Relaxed structures: IrCuIn4

One point defect at a time was put into IrCuIn4: In vacancy; Ir vacancy; In-on-Ir antisite. The perfect cell has 24 atoms. Its lattice was held, and the atoms relaxed.

IrCuIn4 (Fmmm), relaxed in r2SCAN:
{"group": "Fmmm", "cell": {"a": 9.342, "b": 9.342, "c": 11.024}, "sites": [["Cu", "8e", 0.25, 0.25, 0], ["In", "16m", 0, 0.1669, 0.1323], ["In", "16n", 0.1669, 0, 0.3678], ["Ir", "8f", 0.25, 0.25, 0.25]]}

A neutral In vacancy in IrCuIn4 (Fmmm), 24-atom cell, relaxed in r2SCAN:
23
Lattice="-3.3028 -3.3028 -5.5122 -3.3028 -3.3028 5.5122 -6.6056 6.6056 0" pbc="T T T"
In -4.709 -1.406 -4.219
In -8.548 1.36 -4.065
Ir -3.306 -3.237 -2.772
Ir -6.539 -0.003 -2.772
In -7.682 2.226 -1.452
In -2.186 -1.072 -1.381
In -8.806 -0.982 -1.448
In -10.89 1.103 -1.448
In -4.374 1.116 -1.381
In -5.395 -2.092 -1.223
Cu -9.888 -3.246 -0.012
Cu -3.266 -3.247 0.003
Cu -13.154 0.02 -0.012
Cu -6.55 0.037 0.003
In -8.291 -1.479 1.359
In -11.387 1.617 1.359
In -7.866 2.043 1.392
In -2.276 -1.163 1.556
In -4.466 1.026 1.556
Ir -6.715 0.129 2.833
Ir -9.779 3.193 2.833
In -4.666 -1.363 3.698
In -8.897 1.012 4.145

A neutral In vacancy in IrCuIn4 (Fmmm), 24-atom cell, relaxed in PBEsol:
23
Lattice="-3.2783 -3.2783 -5.4819 -3.2783 -3.2783 5.4819 -6.5565 6.5565 0" pbc="T T T"
In -4.569 -1.291 -4.171
In -8.662 1.173 -4.011
Ir -3.291 -3.204 -2.747
Ir -6.482 -0.013 -2.747
In -7.636 2.199 -1.474
In -8.73 -1.005 -1.443
In -2.194 -1.035 -1.407
In -10.84 1.105 -1.443
In -4.314 1.084 -1.407
In -5.436 -2.158 -1.216
Cu -9.84 -3.246 0.001
Cu -3.242 -3.24 0.012
Cu -13.08 -0.006 0.001
Cu -6.518 0.036 0.012
In -8.416 -1.324 1.381
In -11.159 1.419 1.381
In -7.635 2.2 1.398
In -2.249 -1.139 1.509
In -4.417 1.03 1.509
Ir -6.658 0.115 2.798
Ir -9.72 3.177 2.798
In -4.558 -1.28 3.738
In -8.805 1.03 4.092

A neutral Ir vacancy in IrCuIn4 (Fmmm), 24-atom cell, relaxed in r2SCAN:
{"group": "C222", "cell": {"a": 9.342, "b": 11.024, "c": 9.342}, "sites": [["Cu", "4g", 0, 0.2473, 0], ["Cu", "4h", 0, 0.2502, 0.5], ["In", "8l", 0.0831, 0.3821, 0.2479], ["In", "8l", 0.0848, 0.1162, 0.2454], ["In", "8l", 0.2453, 0.1175, 0.919], ["In", "8l", 0.2487, 0.1179, 0.5833], ["Ir", "2b", 0, 0.5, 0], ["Ir", "2c", 0, 0.5, 0.5], ["Ir", "2d", 0, 0, 0.5]]}

A neutral Ir vacancy in IrCuIn4 (Fmmm), 24-atom cell, relaxed in PBEsol:
{"group": "C222", "cell": {"a": 9.272, "b": 10.964, "c": 9.272}, "sites": [["Cu", "4g", 0, 0.2484, 0], ["Cu", "4h", 0, 0.2501, 0.5], ["In", "8l", 0.0838, 0.3817, 0.2482], ["In", "8l", 0.0847, 0.1163, 0.2446], ["In", "8l", 0.2445, 0.1176, 0.9184], ["In", "8l", 0.2489, 0.1182, 0.584], ["Ir", "2b", 0, 0.5, 0], ["Ir", "2c", 0, 0.5, 0.5], ["Ir", "2d", 0, 0, 0.5]]}

A neutral In-on-Ir antisite in IrCuIn4 (Fmmm), 24-atom cell, relaxed in r2SCAN:
{"group": "C222", "cell": {"a": 9.342, "b": 11.024, "c": 9.342}, "sites": [["Cu", "4g", 0, 0.246, 0], ["Cu", "4h", 0, 0.2543, 0.5], ["In", "2a", 0, 0, 0], ["In", "8l", 0.0864, 0.3836, 0.2496], ["In", "8l", 0.0944, 0.1228, 0.2658], ["In", "8l", 0.2329, 0.3782, 0.9044], ["In", "8l", 0.2497, 0.3823, 0.5861], ["Ir", "2b", 0, 0.5, 0], ["Ir", "2c", 0, 0.5, 0.5], ["Ir", "2d", 0, 0, 0.5]]}

A neutral In-on-Ir antisite in IrCuIn4 (Fmmm), 24-atom cell, relaxed in PBEsol:
{"group": "C222", "cell": {"a": 9.272, "b": 10.964, "c": 9.272}, "sites": [["Cu", "4g", 0, 0.2464, 0], ["Cu", "4h", 0, 0.2541, 0.5], ["In", "2a", 0, 0, 0], ["In", "8l", 0.0867, 0.3834, 0.2495], ["In", "8l", 0.0942, 0.1232, 0.2648], ["In", "8l", 0.2341, 0.378, 0.9046], ["In", "8l", 0.2498, 0.3819, 0.5862], ["Ir", "2b", 0, 0.5, 0], ["Ir", "2c", 0, 0.5, 0.5], ["Ir", "2d", 0, 0, 0.5]]}
